Relaxed structures: Ba2HfTaO6

Biaxial strain was applied to Ba2HfTaO6 in the (110) plane. Positive strain is tensile. Indices refer to the conventional cell of the ordered crystal (P4/mmm). On the cubic axes of the simpler crystal in which Hf and Ta aren't told apart, (110) is of the type {100}. The atoms and the rest of the lattice relaxed, so that the only stress is the imposed one.

Ba2HfTaO6 (P4/mmm), relaxed in r2SCAN (VASP):
{"group": "P4/mmm", "cell": {"a": 5.839, "c": 4.13}, "sites": [["Ba", "2f", 0, 0.5, 0], ["Hf", "1b", 0, 0, 0.5], ["O", "1a", 0, 0, 0], ["O", "1c", 0.5, 0.5, 0], ["O", "4k", 0.2537, 0.2537, 0.5], ["Ta", "1d", 0.5, 0.5, 0.5]]}

Ba2HfTaO6 (P4/mmm), relaxed in BEEF-vdW (VASP):
{"group": "P4/mmm", "cell": {"a": 5.893, "c": 4.168}, "sites": [["Ba", "2f", 0, 0.5, 0], ["Hf", "1b", 0, 0, 0.5], ["O", "1a", 0, 0, 0], ["O", "1c", 0.5, 0.5, 0], ["O", "4k", 0.2538, 0.2538, 0.5], ["Ta", "1d", 0.5, 0.5, 0.5]]}

Ba2HfTaO6 (P4/mmm), -2% biaxial strain in the (110) plane, relaxed in r2SCAN (VASP):
{"group": "Cmmm", "cell": {"a": 8.093, "b": 8.368, "c": 4.047}, "sites": [["Ba", "4e", 0.25, 0.25, 0], ["Hf", "2d", 0, 0, 0.5], ["O", "2a", 0, 0, 0], ["O", "2b", 0, 0.5, 0], ["O", "4h", 0.2461, 0.5, 0.5], ["O", "4j", 0, 0.253, 0.5], ["Ta", "2c", 0, 0.5, 0.5]]}

Ba2HfTaO6 (P4/mmm), -2% biaxial strain in the (110) plane, relaxed in PBEsol (VASP):
{"group": "Cmmm", "cell": {"a": 8.053, "b": 8.314, "c": 4.028}, "sites": [["Ba", "4e", 0.25, 0.25, 0], ["Hf", "2d", 0, 0, 0.5], ["O", "2a", 0, 0, 0], ["O", "2b", 0, 0.5, 0], ["O", "4h", 0.2462, 0.5, 0.5], ["O", "4j", 0, 0.2535, 0.5], ["Ta", "2c", 0, 0.5, 0.5]]}

Ba2HfTaO6 (P4/mmm), -2% biaxial strain in the (110) plane, relaxed in BEEF-vdW (VASP):
{"group": "Cmmm", "cell": {"a": 8.168, "b": 8.446, "c": 4.085}, "sites": [["Ba", "4e", 0.25, 0.25, 0], ["Hf", "2d", 0, 0, 0.5], ["O", "2a", 0, 0, 0], ["O", "2b", 0, 0.5, 0], ["O", "4h", 0.246, 0.5, 0.5], ["O", "4j", 0, 0.2532, 0.5], ["Ta", "2c", 0, 0.5, 0.5]]}

Ba2HfTaO6 (P4/mmm), -1% biaxial strain in the (110) plane, relaxed in r2SCAN (VASP):
{"group": "Cmmm", "cell": {"a": 8.176, "b": 8.311, "c": 4.089}, "sites": [["Ba", "4e", 0.25, 0.25, 0], ["Hf", "2d", 0, 0, 0.5], ["O", "2a", 0, 0, 0], ["O", "2b", 0, 0.5, 0], ["O", "4h", 0.2461, 0.5, 0.5], ["O", "4j", 0, 0.2533, 0.5], ["Ta", "2c", 0, 0.5, 0.5]]}

Ba2HfTaO6 (P4/mmm), -1% biaxial strain in the (110) plane, relaxed in PBEsol (VASP):
{"group": "Cmmm", "cell": {"a": 8.135, "b": 8.264, "c": 4.069}, "sites": [["Ba", "4e", 0.25, 0.25, 0], ["Hf", "2d", 0, 0, 0.5], ["O", "2a", 0, 0, 0], ["O", "2b", 0, 0.5, 0], ["O", "4h", 0.2461, 0.5, 0.5], ["O", "4j", 0, 0.2537, 0.5], ["Ta", "2c", 0, 0.5, 0.5]]}

Ba2HfTaO6 (P4/mmm), -1% biaxial strain in the (110) plane, relaxed in BEEF-vdW (VASP):
{"group": "Cmmm", "cell": {"a": 8.251, "b": 8.388, "c": 4.126}, "sites": [["Ba", "4e", 0.25, 0.25, 0], ["Hf", "2d", 0, 0, 0.5], ["O", "2a", 0, 0, 0], ["O", "2b", 0, 0.5, 0], ["O", "4h", 0.246, 0.5, 0.5], ["O", "4j", 0, 0.2535, 0.5], ["Ta", "2c", 0, 0.5, 0.5]]}

Ba2HfTaO6 (P4/mmm), +1% biaxial strain in the (110) plane, relaxed in r2SCAN (VASP):
{"group": "Cmmm", "cell": {"a": 8.209, "b": 8.341, "c": 4.171}, "sites": [["Ba", "4f", 0.25, 0.25, 0.5], ["Hf", "2a", 0, 0, 0], ["O", "2c", 0, 0.5, 0.5], ["O", "2d", 0, 0, 0.5], ["O", "4g", 0.246, 0.5, 0], ["O", "4i", 0, 0.2535, 0], ["Ta", "2b", 0, 0.5, 0]]}

Ba2HfTaO6 (P4/mmm), +1% biaxial strain in the (110) plane, relaxed in PBEsol (VASP):
{"group": "Cmmm", "cell": {"a": 8.175, "b": 8.299, "c": 4.151}, "sites": [["Ba", "4f", 0.25, 0.25, 0.5], ["Hf", "2a", 0, 0, 0], ["O", "2c", 0, 0.5, 0.5], ["O", "2d", 0, 0, 0.5], ["O", "4g", 0.246, 0.5, 0], ["O", "4i", 0, 0.2539, 0], ["Ta", "2b", 0, 0.5, 0]]}

Ba2HfTaO6 (P4/mmm), +1% biaxial strain in the (110) plane, relaxed in BEEF-vdW (VASP):
{"group": "Cmmm", "cell": {"a": 8.285, "b": 8.418, "c": 4.21}, "sites": [["Ba", "4f", 0.25, 0.25, 0.5], ["Hf", "2a", 0, 0, 0], ["O", "2c", 0, 0.5, 0.5], ["O", "2d", 0, 0, 0.5], ["O", "4g", 0.2459, 0.5, 0], ["O", "4i", 0, 0.2536, 0], ["Ta", "2b", 0, 0.5, 0]]}

Ba2HfTaO6 (P4/mmm), +2% biaxial strain in the (110) plane, relaxed in r2SCAN (VASP):
{"group": "Cmmm", "cell": {"a": 8.165, "b": 8.423, "c": 4.213}, "sites": [["Ba", "4f", 0.25, 0.25, 0.5], ["Hf", "2a", 0, 0, 0], ["O", "2c", 0, 0.5, 0.5], ["O", "2d", 0, 0, 0.5], ["O", "4g", 0.2458, 0.5, 0], ["O", "4i", 0, 0.2531, 0], ["Ta", "2b", 0, 0.5, 0]]}

Ba2HfTaO6 (P4/mmm), +2% biaxial strain in the (110) plane, relaxed in PBEsol (VASP):
{"group": "Cmmm", "cell": {"a": 8.136, "b": 8.382, "c": 4.192}, "sites": [["Ba", "4f", 0.25, 0.25, 0.5], ["Hf", "2a", 0, 0, 0], ["O", "2c", 0, 0.5, 0.5], ["O", "2d", 0, 0, 0.5], ["O", "4g", 0.2459, 0.5, 0], ["O", "4i", 0, 0.2539, 0], ["Ta", "2b", 0, 0.5, 0]]}

Ba2HfTaO6 (P4/mmm), +2% biaxial strain in the (110) plane, relaxed in BEEF-vdW (VASP):
{"group": "Cmmm", "cell": {"a": 8.241, "b": 8.501, "c": 4.251}, "sites": [["Ba", "4f", 0.25, 0.25, 0.5], ["Hf", "2a", 0, 0, 0], ["O", "2c", 0, 0.5, 0.5], ["O", "2d", 0, 0, 0.5], ["O", "4g", 0.2457, 0.5, 0], ["O", "4i", 0, 0.2534, 0], ["Ta", "2b", 0, 0.5, 0]]}

Ba2HfTaO6 (P4/mmm), +2% biaxial strain in the (110) plane, other dimensions held, relaxed in r2SCAN (VASP):
{"group": "Cmmm", "cell": {"a": 8.258, "b": 8.423, "c": 4.213}, "sites": [["Ba", "4f", 0.25, 0.25, 0.5], ["Hf", "2a", 0, 0, 0], ["O", "2c", 0, 0.5, 0.5], ["O", "2d", 0, 0, 0.5], ["O", "4g", 0.2458, 0.5, 0], ["O", "4i", 0, 0.2534, 0], ["Ta", "2b", 0, 0.5, 0]]}

Ba2HfTaO6 (P4/mmm), +2% biaxial strain in the (110) plane, other dimensions held, relaxed in PBEsol (VASP):
{"group": "Cmmm", "cell": {"a": 8.217, "b": 8.382, "c": 4.192}, "sites": [["Ba", "4f", 0.25, 0.25, 0.5], ["Hf", "2a", 0, 0, 0], ["O", "2c", 0, 0.5, 0.5], ["O", "2d", 0, 0, 0.5], ["O", "4g", 0.2458, 0.5, 0], ["O", "4i", 0, 0.254, 0], ["Ta", "2b", 0, 0.5, 0]]}

Ba2HfTaO6 (P4/mmm), +2% biaxial strain in the (110) plane, other dimensions held, relaxed in BEEF-vdW (VASP):
{"group": "Cmmm", "cell": {"a": 8.334, "b": 8.501, "c": 4.251}, "sites": [["Ba", "4f", 0.25, 0.25, 0.5], ["Hf", "2a", 0, 0, 0], ["O", "2c", 0, 0.5, 0.5], ["O", "2d", 0, 0, 0.5], ["O", "4g", 0.2456, 0.5, 0], ["O", "4i", 0, 0.2537, 0], ["Ta", "2b", 0, 0.5, 0]]}
